Relaxed structures: Ru3Pt

In Ru3Pt, every Ru atom was replaced by Rh or Ir. Each began in the structure of Ru3Pt, and the atoms and the lattice relaxed within its symmetry.

Rh3Pt (Imm2), relaxed in PBEsol (GPAW) (doubtful):
{"group": "Imm2", "cell": {"a": 2.706, "b": 8.867, "c": 4.687}, "sites": [["Pt", "2b", 0, 0.5, 0.3329], ["Rh", "2a", 0, 0, 0.333], ["Rh", "4d", 0, 0.2517, 0.6671]]}

Ir3Pt (Imm2), relaxed in PBEsol (GPAW):
{"group": "Imm2", "cell": {"a": 2.726, "b": 8.946, "c": 4.709}, "sites": [["Ir", "2a", 0, 0, 0.3326], ["Ir", "4d", 0, 0.2536, 0.6676], ["Pt", "2b", 0, 0.5, 0.3322]]}
